Relaxed structures: TaAs2

Films of TaAs2 with (010) faces were cut to different thicknesses. Each has the bulk's composition, and bare surfaces. The in-plane lattice was held at the bulk's, and all atoms relaxed.

The (010) surface of TaAs2 (C2/m), 5.1 Å film, relaxed in r2SCAN:
18
Lattice="8.7123 -0.0134 0 -2.8027 7.276 0 0 0 16.3699" pbc="T T F"
As 5.206 0.911 6.302
As 0.704 6.351 6.302
As 0.292 1.454 6.586
As 5.617 5.808 6.586
Ta 4.42 3.387 6.668
Ta 1.49 3.876 6.668
Ta 7.137 0.328 8.185
As 2.749 2.073 8.185
As 6.38 2.838 8.185
As -0.47 4.425 8.185
As 3.16 5.19 8.185
Ta -1.227 6.935 8.185
Ta 4.42 3.387 9.702
Ta 1.49 3.876 9.702
As 0.292 1.454 9.784
As 5.617 5.808 9.784
As 5.206 0.911 10.068
As 0.704 6.351 10.068

The (010) surface of TaAs2 (C2/m), 5.1 Å film, relaxed in PBEsol:
18
Lattice="8.6907 -0.0004 0 -2.785 7.2282 0 0 0 16.3699" pbc="T T F"
As 5.2 0.925 6.386
As 0.706 6.303 6.386
As 0.263 1.507 6.628
Ta 4.388 3.397 6.637
Ta 1.518 3.83 6.637
As 5.643 5.721 6.628
Ta 7.135 0.331 8.185
As 2.766 2.065 8.185
As 6.342 2.839 8.185
As -0.436 4.389 8.185
As 3.14 5.162 8.185
Ta -1.229 6.897 8.185
As 0.263 1.507 9.742
Ta 4.388 3.397 9.733
Ta 1.518 3.83 9.733
As 5.643 5.721 9.742
As 5.2 0.925 9.984
As 0.706 6.303 9.984

The (010) surface of TaAs2 (C2/m), 6.7 Å film, relaxed in r2SCAN:
24
Lattice="8.7123 -0.0134 0 -2.8027 7.276 0 0 0 18.0548" pbc="T T F"
As 5.223 0.869 6.363
As 0.687 6.393 6.363
As 0.367 1.652 6.496
As 5.543 5.611 6.496
Ta 4.428 3.341 6.689
Ta 1.482 3.922 6.689
Ta 7.244 0.292 8.067
Ta -1.335 6.97 8.067
As 2.654 2.143 8.212
As 6.359 2.854 8.227
As -0.45 4.409 8.227
As 3.256 5.12 8.212
As 5.308 0.764 9.827
As 0.301 1.489 9.843
As 5.609 5.774 9.843
As 0.602 6.498 9.827
Ta 4.423 3.326 9.988
Ta 1.487 3.937 9.988
Ta 7.239 0.277 11.366
Ta -1.33 6.986 11.366
As 2.588 1.98 11.559
As 3.322 5.283 11.559
As 6.445 2.749 11.692
As -0.535 4.514 11.692

The (010) surface of TaAs2 (C2/m), 6.7 Å film, relaxed in PBEsol:
24
Lattice="8.6907 -0.0004 0 -2.785 7.2282 0 0 0 18.0548" pbc="T T F"
As 5.212 0.883 6.43
As 0.693 6.345 6.43
As 0.348 1.641 6.542
As 5.558 5.587 6.542
Ta 4.407 3.338 6.705
Ta 1.499 3.89 6.705
Ta 7.231 0.301 8.088
Ta -1.325 6.926 8.088
As 2.665 2.109 8.228
As 6.349 2.841 8.225
As -0.444 4.387 8.225
As 3.241 5.119 8.228
As 5.294 0.773 9.829
As 0.288 1.505 9.826
As 5.618 5.723 9.826
As 0.611 6.455 9.829
Ta 4.413 3.312 9.966
Ta 1.493 3.916 9.966
Ta 7.237 0.276 11.35
Ta -1.331 6.952 11.35
As 2.605 1.973 11.513
As 3.301 5.255 11.513
As 6.431 2.731 11.625
As -0.526 4.497 11.625

The (010) surface of TaAs2 (C2/m), 8.4 Å film, relaxed in r2SCAN:
30
Lattice="8.7123 -0.0134 0 -2.8027 7.276 0 0 0 19.7397" pbc="T T F"
As 5.246 0.858 6.318
As 0.663 6.404 6.318
As 0.376 1.646 6.487
As 5.533 5.617 6.487
Ta 4.454 3.334 6.664
Ta 1.456 3.928 6.664
Ta 7.232 0.283 8.094
Ta -1.323 6.979 8.094
As 2.662 2.131 8.155
As 6.391 2.823 8.178
As -0.481 4.439 8.178
As 3.247 5.131 8.155
As 5.312 0.755 9.87
As 0.282 1.422 9.87
Ta 4.414 3.337 9.87
Ta 1.496 3.926 9.87
As 5.628 5.841 9.87
As 0.598 6.508 9.87
Ta 7.232 0.283 11.646
As 2.662 2.131 11.585
As 6.391 2.823 11.562
As -0.481 4.439 11.562
As 3.247 5.131 11.585
Ta -1.323 6.979 11.646
Ta 4.454 3.334 13.076
Ta 1.456 3.928 13.076
As 0.376 1.646 13.253
As 5.533 5.617 13.253
As 5.246 0.858 13.421
As 0.663 6.404 13.421

The (010) surface of TaAs2 (C2/m), 8.4 Å film, relaxed in PBEsol:
30
Lattice="8.6907 -0.0004 0 -2.785 7.2282 0 0 0 19.7397" pbc="T T F"
As 5.232 0.867 6.405
As 0.674 6.36 6.405
As 0.325 1.645 6.565
As 5.581 5.582 6.565
Ta 4.432 3.329 6.701
Ta 1.474 3.899 6.701
Ta 7.223 0.298 8.139
Ta -1.317 6.93 8.139
As 2.67 2.098 8.183
As 6.378 2.812 8.204
As -0.472 4.416 8.204
As 3.236 5.13 8.183
As 5.288 0.776 9.87
As 0.271 1.441 9.87
Ta 4.398 3.326 9.87
Ta 1.508 3.901 9.87
As 5.635 5.787 9.87
As 0.618 6.451 9.87
As 6.378 2.812 11.536
As -0.472 4.416 11.536
Ta 7.223 0.298 11.601
As 2.67 2.098 11.556
As 3.236 5.13 11.556
Ta -1.317 6.93 11.601
Ta 4.432 3.329 13.039
Ta 1.474 3.899 13.039
As 0.325 1.645 13.175
As 5.581 5.582 13.175
As 5.232 0.867 13.334
As 0.674 6.36 13.334

The (010) surface of TaAs2 (C2/m), 10.1 Å film, relaxed in r2SCAN:
36
Lattice="8.7123 -0.0134 0 -2.8027 7.276 0 0 0 21.4246" pbc="T T F"
As 5.239 0.868 6.329
As 0.67 6.395 6.329
As 0.371 1.642 6.484
As 5.539 5.621 6.484
Ta 4.448 3.35 6.663
Ta 1.461 3.912 6.663
Ta 7.221 0.288 8.087
Ta -1.312 6.975 8.087
As 2.678 2.132 8.159
As 6.39 2.828 8.17
As -0.48 4.434 8.17
As 3.231 5.13 8.159
As 5.28 0.786 9.845
As 0.272 1.447 9.821
As 5.638 5.815 9.821
As 0.63 6.477 9.845
Ta 4.426 3.342 9.892
Ta 1.483 3.921 9.892
Ta 7.241 0.276 11.533
Ta -1.331 6.987 11.533
As 2.683 2.184 11.604
As 6.387 2.832 11.58
As -0.478 4.431 11.58
As 3.226 5.079 11.604
As 5.277 0.79 13.255
As 0.277 1.499 13.265
Ta 4.446 3.33 13.338
Ta 1.464 3.932 13.338
As 5.633 5.764 13.265
As 0.632 6.473 13.255
Ta 7.219 0.268 14.761
Ta -1.309 6.995 14.761
As 2.584 1.99 14.941
As 3.325 5.273 14.941
As 6.428 2.75 15.096
As -0.518 4.512 15.096

The (010) surface of TaAs2 (C2/m), 10.1 Å film, relaxed in PBEsol:
36
Lattice="8.6907 -0.0004 0 -2.785 7.2282 0 0 0 21.4246" pbc="T T F"
As 5.226 0.884 6.412
As 0.68 6.344 6.412
As 0.314 1.645 6.572
As 5.592 5.583 6.572
Ta 4.429 3.347 6.699
Ta 1.476 3.881 6.699
Ta 7.214 0.304 8.135
Ta -1.308 6.924 8.135
As 2.69 2.101 8.195
As 6.371 2.821 8.208
As -0.465 4.407 8.208
As 3.216 5.127 8.195
As 0.267 1.465 9.833
As 5.639 5.762 9.833
As 5.262 0.803 9.858
Ta 4.406 3.33 9.906
Ta 1.5 3.898 9.906
As 0.643 6.425 9.858
Ta 7.238 0.284 11.518
Ta -1.332 6.944 11.518
As 2.686 2.148 11.592
As 6.381 2.81 11.567
As -0.475 4.417 11.567
As 3.22 5.079 11.592
As 5.272 0.793 13.217
As 0.263 1.513 13.23
As 5.643 5.715 13.23
As 0.633 6.435 13.217
Ta 4.43 3.309 13.289
Ta 1.476 3.918 13.289
Ta 7.214 0.267 14.726
Ta -1.309 6.961 14.726
As 2.639 1.969 14.853
As 3.266 5.259 14.853
As 6.418 2.729 15.013
As -0.512 4.498 15.013
